Relaxed structures: MnAl12

Hydrostatic pressure was applied to MnAl12. The atoms and the lattice relaxed at each pressure.

MnAl12 (Im-3), relaxed in OFR2 (VASP):
{"group": "Im-3", "cell": {"a": 7.405}, "sites": [["Al", "24g", 0, 0.3039, 0.1864], ["Mn", "2a", 0, 0, 0]]}

MnAl12 (Im-3), at 5 GPa, relaxed in r2SCAN (VASP):
{"group": "Im-3", "cell": {"a": 7.295}, "sites": [["Al", "24g", 0, 0.3061, 0.1843], ["Mn", "2a", 0, 0, 0]]}

MnAl12 (Im-3), at 5 GPa, relaxed in PBEsol (VASP):
{"group": "Im-3", "cell": {"a": 7.308}, "sites": [["Al", "24g", 0, 0.3065, 0.184], ["Mn", "2a", 0, 0, 0]]}

MnAl12 (Im-3), at 5 GPa, relaxed in OFR2 (VASP):
{"group": "Im-3", "cell": {"a": 7.29}, "sites": [["Al", "24g", 0, 0.3057, 0.185], ["Mn", "2a", 0, 0, 0]]}

MnAl12 (Im-3), at 10 GPa, relaxed in r2SCAN (VASP):
{"group": "Im-3", "cell": {"a": 7.203}, "sites": [["Al", "24g", 0, 0.3071, 0.1836], ["Mn", "2a", 0, 0, 0]]}

MnAl12 (Im-3), at 10 GPa, relaxed in PBEsol (VASP):
{"group": "Im-3", "cell": {"a": 7.213}, "sites": [["Al", "24g", 0, 0.3074, 0.1835], ["Mn", "2a", 0, 0, 0]]}

MnAl12 (Im-3), at 10 GPa, relaxed in OFR2 (VASP):
{"group": "Im-3", "cell": {"a": 7.196}, "sites": [["Al", "24g", 0, 0.3069, 0.184], ["Mn", "2a", 0, 0, 0]]}

MnAl12 (Im-3), at 20 GPa, relaxed in r2SCAN (VASP):
{"group": "Im-3", "cell": {"a": 7.054}, "sites": [["Al", "24g", 0, 0.3084, 0.1828], ["Mn", "2a", 0, 0, 0]]}

MnAl12 (Im-3), at 20 GPa, relaxed in PBEsol (VASP):
{"group": "Im-3", "cell": {"a": 7.06}, "sites": [["Al", "24g", 0, 0.3085, 0.1828], ["Mn", "2a", 0, 0, 0]]}

MnAl12 (Im-3), at 20 GPa, relaxed in OFR2 (VASP):
{"group": "Im-3", "cell": {"a": 7.046}, "sites": [["Al", "24g", 0, 0.3082, 0.1831], ["Mn", "2a", 0, 0, 0]]}
